Relaxed structures: HgZn3Se3Te

One point defect at a time was put into HgZn3Se3Te: Se vacancy (site 3 of 3); Te vacancy; O interstitial. The perfect cell has 32 atoms. Its lattice was held, and the atoms relaxed.

A neutral Se vacancy (site 3 of 3) in HgZn3Se3Te (P3m1), 32-atom cell, relaxed in r2SCAN:
{"group": "P3m1", "cell": {"a": 8.276, "c": 13.853}, "sites": [["Hg", "1a", 0, 0, 0.4903], ["Hg", "3d", 0.5047, 0.0095, 0.4739], ["Se", "1a", 0, 0, 0.2981], ["Se", "1a", 0, 0, 0.8256], ["Se", "3d", 0.164, 0.3281, 0.0657], ["Se", "3d", 0.5007, 0.0014, 0.8328], ["Se", "3d", 0.5063, 0.0126, 0.2852], ["Te", "1c", "2/3", "1/3", 0.5854], ["Te", "3d", 0.1716, 0.3432, 0.5805], ["Zn", "1a", 0, 0, 0.0019], ["Zn", "1c", "2/3", "1/3", 0.1669], ["Zn", "1c", "2/3", "1/3", 0.7751], ["Zn", "3d", 0.0192, 0.5096, 0.0092], ["Zn", "3d", 0.167, 0.334, 0.7707], ["Zn", "3d", 0.1693, 0.3386, 0.2479]]}

A neutral Se vacancy (site 3 of 3) in HgZn3Se3Te (P3m1), 32-atom cell, relaxed in PBEsol:
{"group": "P3m1", "cell": {"a": 8.222, "c": 13.744}, "sites": [["Hg", "1a", 0, 0, 0.4925], ["Hg", "3d", 0.5054, 0.0107, 0.4712], ["Se", "1a", 0, 0, 0.3001], ["Se", "1a", 0, 0, 0.825], ["Se", "3d", 0.1641, 0.3281, 0.0653], ["Se", "3d", 0.5009, 0.0019, 0.8339], ["Se", "3d", 0.5075, 0.0149, 0.2826], ["Te", "1c", "2/3", "1/3", 0.5844], ["Te", "3d", 0.1732, 0.3465, 0.5802], ["Zn", "1a", 0, 0, 0.0029], ["Zn", "1c", "2/3", "1/3", 0.1608], ["Zn", "1c", "2/3", "1/3", 0.7767], ["Zn", "3d", 0.0082, 0.5041, 0.0132], ["Zn", "3d", 0.1677, 0.3355, 0.7732], ["Zn", "3d", 0.1684, 0.3369, 0.2465]]}

A neutral Te vacancy in HgZn3Se3Te (P3m1), 32-atom cell, relaxed in r2SCAN:
{"group": "P3m1", "cell": {"a": 8.276, "c": 13.853}, "sites": [["Hg", "1a", 0, 0, 0.4867], ["Hg", "3d", 0.5477, 0.0954, 0.4944], ["Se", "1a", 0, 0, 0.2926], ["Se", "1a", 0, 0, 0.8226], ["Se", "1c", "2/3", "1/3", 0.0507], ["Se", "3d", 0.0058, 0.5029, 0.8206], ["Se", "3d", 0.1666, 0.3331, 0.0595], ["Se", "3d", 0.5025, 0.005, 0.2939], ["Te", "3d", 0.1761, 0.3522, 0.5684], ["Zn", "1a", 0, 0, 0.0035], ["Zn", "1c", "2/3", "1/3", 0.2322], ["Zn", "1c", "2/3", "1/3", 0.8146], ["Zn", "3d", 0.0066, 0.5033, 0.0023], ["Zn", "3d", 0.162, 0.3239, 0.7579], ["Zn", "3d", 0.1679, 0.3358, 0.2418]]}

A neutral Te vacancy in HgZn3Se3Te (P3m1), 32-atom cell, relaxed in PBEsol:
{"group": "P3m1", "cell": {"a": 8.222, "c": 13.744}, "sites": [["Hg", "1a", 0, 0, 0.4913], ["Hg", "3d", 0.5476, 0.0953, 0.4925], ["Se", "1a", 0, 0, 0.2955], ["Se", "1a", 0, 0, 0.822], ["Se", "1c", "2/3", "1/3", 0.05], ["Se", "3d", 0.0071, 0.5035, 0.8205], ["Se", "3d", 0.1664, 0.3328, 0.06], ["Se", "3d", 0.5026, 0.0053, 0.2939], ["Te", "3d", 0.1781, 0.3562, 0.5674], ["Zn", "1a", 0, 0, 0.0032], ["Zn", "1c", "2/3", "1/3", 0.2317], ["Zn", "1c", "2/3", "1/3", 0.8163], ["Zn", "3d", 0.0072, 0.5036, 0.0023], ["Zn", "3d", 0.1622, 0.3243, 0.7574], ["Zn", "3d", 0.167, 0.334, 0.2425]]}

A neutral O interstitial in HgZn3Se3Te (P3m1), 32-atom cell, relaxed in r2SCAN:
{"group": "P3m1", "cell": {"a": 8.276, "c": 13.853}, "sites": [["Hg", "1c", "2/3", "1/3", 0.5024], ["Hg", "3d", 0.1731, 0.3463, 0.473], ["O", "1a", 0, 0, 0.6267], ["Se", "1b", "1/3", "2/3", 0.0589], ["Se", "1c", "2/3", "1/3", 0.2979], ["Se", "1c", "2/3", "1/3", 0.8258], ["Se", "3d", 0.1668, 0.3335, 0.2866], ["Se", "3d", 0.1673, 0.3345, 0.8295], ["Se", "3d", 0.3343, 0.1672, 0.0594], ["Te", "1b", "1/3", "2/3", 0.5838], ["Te", "3d", 0.3045, 0.1522, 0.5868], ["Zn", "1b", "1/3", "2/3", 0.235], ["Zn", "1b", "1/3", "2/3", 0.777], ["Zn", "1c", "2/3", "1/3", 0.0035], ["Zn", "3d", 0.1667, 0.3334, 0.0063], ["Zn", "3d", 0.3306, 0.1653, 0.7769], ["Zn", "3d", 0.3432, 0.1716, 0.2367]]}

A neutral O interstitial in HgZn3Se3Te (P3m1), 32-atom cell, relaxed in PBEsol:
{"group": "P3m1", "cell": {"a": 8.222, "c": 13.744}, "sites": [["Hg", "1c", "2/3", "1/3", 0.5002], ["Hg", "3d", 0.1738, 0.3476, 0.473], ["O", "1a", 0, 0, 0.6268], ["Se", "1b", "1/3", "2/3", 0.0585], ["Se", "1c", "2/3", "1/3", 0.2987], ["Se", "1c", "2/3", "1/3", 0.8257], ["Se", "3d", 0.1668, 0.3336, 0.2866], ["Se", "3d", 0.167, 0.3341, 0.829], ["Se", "3d", 0.3343, 0.1672, 0.0595], ["Te", "1b", "1/3", "2/3", 0.5844], ["Te", "3d", 0.3048, 0.1524, 0.5862], ["Zn", "1b", "1/3", "2/3", 0.2352], ["Zn", "1b", "1/3", "2/3", 0.7781], ["Zn", "1c", "2/3", "1/3", 0.0039], ["Zn", "3d", 0.1666, 0.3332, 0.0065], ["Zn", "3d", 0.3313, 0.1656, 0.7769], ["Zn", "3d", 0.3427, 0.1713, 0.2373]]}
